Relaxed structures: BaPbTi2O6

In BaPbTi2O6, every Pb atom was replaced by Ca, Sr or Sn. Each began in the structure of BaPbTi2O6, and the atoms and the lattice relaxed within its symmetry.

BaCaTi2O6 (Pmm2), relaxed in PBEsol (VASP):
{"group": "Pmm2", "cell": {"a": 3.888, "b": 7.766, "c": 4.052}, "sites": [["Ba", "1b", 0, 0.5, 0.0044], ["Ca", "1a", 0, 0, 0.0842], ["O", "1c", 0.5, 0, 0.448], ["O", "1d", 0.5, 0.5, 0.4882], ["O", "2g", 0, 0.2398, 0.4715], ["O", "2h", 0.5, 0.235, 0.972], ["Ti", "2h", 0.5, 0.2426, 0.524]]}

BaSnTi2O6 (Pmm2), relaxed in PBEsol (VASP):
{"group": "Pmm2", "cell": {"a": 3.903, "b": 7.768, "c": 4.285}, "sites": [["Ba", "1b", 0, 0.5, 0.0173], ["O", "1c", 0.5, 0, 0.4312], ["O", "1d", 0.5, 0.5, 0.4821], ["O", "2g", 0, 0.2416, 0.4573], ["O", "2h", 0.5, 0.2528, 0.9509], ["Sn", "1a", 0, 0, 0.1312], ["Ti", "2h", 0.5, 0.2486, 0.5408]]}

BaCaTi2O6 (Pmm2), held on the lattice of BaPbTi2O6, relaxed in PBEsol (VASP):
{"group": "Pmm2", "cell": {"a": 3.933, "b": 7.851, "c": 4.099}, "sites": [["Ba", "1b", 0, 0.5, 0.0063], ["Ca", "1a", 0, 0, 0.0993], ["O", "1c", 0.5, 0, 0.4449], ["O", "1d", 0.5, 0.5, 0.4873], ["O", "2g", 0, 0.2403, 0.4687], ["O", "2h", 0.5, 0.2361, 0.9662], ["Ti", "2h", 0.5, 0.2428, 0.5261]]}
